Relaxed structures: IrCuZn6

In IrCuZn6, one Zn atom in 24 (site 1 of 4) was replaced by Li or Hg. All runs used one cell of 32 atoms, in which the atoms and the lattice relaxed.

Li substituting for Zn (site 1 of 4) in IrCuZn6 (Pmm2), 1 in 24, relaxed in r2SCAN:
{"group": "Imm2", "cell": {"a": 8.513, "b": 10.623, "c": 9.489}, "sites": [["Cu", "4c", 0.2491, 0.5, 0.1698], ["Cu", "4c", 0.2495, 0, 0.1673], ["Ir", "4d", 0, 0.2457, 0.4996], ["Ir", "4d", 0, 0.2512, 0.9993], ["Li", "2b", 0, 0.5, 0.5072], ["Zn", "2a", 0, 0, 0.0131], ["Zn", "2a", 0, 0, 0.5161], ["Zn", "2b", 0, 0.5, 0.0152], ["Zn", "4d", 0, 0.1262, 0.2519], ["Zn", "4d", 0, 0.1275, 0.7549], ["Zn", "4d", 0, 0.3719, 0.2553], ["Zn", "4d", 0, 0.3755, 0.7473], ["Zn", "8e", 0.2477, 0.3779, 0.4183], ["Zn", "8e", 0.2486, 0.3782, 0.9149], ["Zn", "8e", 0.249, 0.2509, 0.6587]]}

Li substituting for Zn (site 1 of 4) in IrCuZn6 (Pmm2), 1 in 24, relaxed in PBEsol:
{"group": "Imm2", "cell": {"a": 8.482, "b": 10.585, "c": 9.435}, "sites": [["Cu", "4c", 0.2492, 0.5, 0.1697], ["Cu", "4c", 0.2496, 0, 0.1669], ["Ir", "4d", 0, 0.2456, 0.4997], ["Ir", "4d", 0, 0.2511, 0.9991], ["Li", "2b", 0, 0.5, 0.5066], ["Zn", "2a", 0, 0, 0.0126], ["Zn", "2a", 0, 0, 0.5156], ["Zn", "2b", 0, 0.5, 0.0147], ["Zn", "4d", 0, 0.1261, 0.2516], ["Zn", "4d", 0, 0.1272, 0.7547], ["Zn", "4d", 0, 0.3724, 0.2553], ["Zn", "4d", 0, 0.3756, 0.7468], ["Zn", "8e", 0.2475, 0.378, 0.4187], ["Zn", "8e", 0.2485, 0.3783, 0.9149], ["Zn", "8e", 0.2491, 0.2506, 0.6596]]}

Li substituting for Zn (site 1 of 4) in IrCuZn6 (Pmm2), 1 in 24, relaxed in HSE06:
{"group": "Imm2", "cell": {"a": 8.612, "b": 10.698, "c": 9.631}, "sites": [["Cu", "4c", 0.2492, 0.5, 0.1696], ["Cu", "4c", 0.2499, 0.5, 0.6672], ["Ir", "4d", 0, 0.2449, 0.5003], ["Ir", "4d", 0, 0.2509, 0.0003], ["Li", "2b", 0, 0.5, 0.5081], ["Zn", "2a", 0, 0, 0.0138], ["Zn", "2a", 0, 0, 0.5161], ["Zn", "2b", 0, 0.5, 0.0152], ["Zn", "4d", 0, 0.1274, 0.2529], ["Zn", "4d", 0, 0.1291, 0.756], ["Zn", "4d", 0, 0.3706, 0.2567], ["Zn", "4d", 0, 0.3738, 0.7479], ["Zn", "8e", 0.2472, 0.3766, 0.4188], ["Zn", "8e", 0.2482, 0.3766, 0.915], ["Zn", "8e", 0.249, 0.2505, 0.6548]]}

Hg substituting for Zn (site 1 of 4) in IrCuZn6 (Pmm2), 1 in 24, relaxed in r2SCAN:
{"group": "Imm2", "cell": {"a": 8.553, "b": 10.697, "c": 9.602}, "sites": [["Cu", "4c", 0.2438, 0, 0.1774], ["Cu", "4c", 0.2493, 0.5, 0.1705], ["Hg", "2b", 0, 0.5, 0.5172], ["Ir", "4d", 0, 0.2424, 0.4967], ["Ir", "4d", 0, 0.2479, 0.9997], ["Zn", "2a", 0, 0, 0.0152], ["Zn", "2a", 0, 0, 0.5145], ["Zn", "2b", 0, 0.5, 0.0169], ["Zn", "4d", 0, 0.1253, 0.7508], ["Zn", "4d", 0, 0.1269, 0.2517], ["Zn", "4d", 0, 0.3676, 0.7585], ["Zn", "4d", 0, 0.3699, 0.2492], ["Zn", "8e", 0.2472, 0.1264, 0.911], ["Zn", "8e", 0.2483, 0.3787, 0.9169], ["Zn", "8e", 0.2492, 0.2508, 0.6563]]}

Hg substituting for Zn (site 1 of 4) in IrCuZn6 (Pmm2), 1 in 24, relaxed in PBEsol:
{"group": "Imm2", "cell": {"a": 8.523, "b": 10.651, "c": 9.552}, "sites": [["Cu", "4c", 0.2439, 0, 0.1768], ["Cu", "4c", 0.2494, 0.5, 0.17], ["Hg", "2b", 0, 0.5, 0.5168], ["Ir", "4d", 0, 0.2426, 0.4967], ["Ir", "4d", 0, 0.248, 0.9997], ["Zn", "2a", 0, 0, 0.015], ["Zn", "2a", 0, 0, 0.5143], ["Zn", "2b", 0, 0.5, 0.0167], ["Zn", "4d", 0, 0.1252, 0.7509], ["Zn", "4d", 0, 0.1267, 0.2518], ["Zn", "4d", 0, 0.368, 0.758], ["Zn", "4d", 0, 0.3703, 0.2494], ["Zn", "8e", 0.2473, 0.1262, 0.9112], ["Zn", "8e", 0.2482, 0.3788, 0.9169], ["Zn", "8e", 0.2492, 0.2508, 0.657]]}

Hg substituting for Zn (site 1 of 4) in IrCuZn6 (Pmm2), 1 in 24, relaxed in HSE06:
{"group": "Imm2", "cell": {"a": 8.66, "b": 10.755, "c": 9.732}, "sites": [["Cu", "4c", 0.2442, 0, 0.1765], ["Cu", "4c", 0.2495, 0.5, 0.17], ["Hg", "2b", 0, 0.5, 0.518], ["Ir", "4d", 0, 0.2424, 0.4979], ["Ir", "4d", 0, 0.2478, 0.0002], ["Zn", "2a", 0, 0, 0.0155], ["Zn", "2a", 0, 0, 0.5141], ["Zn", "2b", 0, 0.5, 0.017], ["Zn", "4d", 0, 0.1263, 0.752], ["Zn", "4d", 0, 0.1281, 0.2532], ["Zn", "4d", 0, 0.3668, 0.7589], ["Zn", "4d", 0, 0.3692, 0.2508], ["Zn", "8e", 0.248, 0.1276, 0.9119], ["Zn", "8e", 0.2484, 0.377, 0.9168], ["Zn", "8e", 0.2494, 0.2504, 0.6528]]}

Hg substituting for Zn (site 1 of 4) in IrCuZn6 (Pmm2), 1 in 24, relaxed in HISS:
{"group": "Imm2", "cell": {"a": 8.629, "b": 10.703, "c": 9.682}, "sites": [["Cu", "4c", 0.2439, 0, 0.1751], ["Cu", "4c", 0.2497, 0.5, 0.169], ["Hg", "2b", 0, 0.5, 0.517], ["Ir", "4d", 0, 0.2425, 0.4989], ["Ir", "4d", 0, 0.2481, 0.0009], ["Zn", "2a", 0, 0, 0.0144], ["Zn", "2a", 0, 0, 0.5134], ["Zn", "2b", 0, 0.5, 0.0161], ["Zn", "4d", 0, 0.1266, 0.7525], ["Zn", "4d", 0, 0.1283, 0.2532], ["Zn", "4d", 0, 0.3667, 0.7589], ["Zn", "4d", 0, 0.369, 0.2513], ["Zn", "8e", 0.2479, 0.1278, 0.9124], ["Zn", "8e", 0.2486, 0.3768, 0.9167], ["Zn", "8e", 0.2494, 0.2501, 0.6533]]}
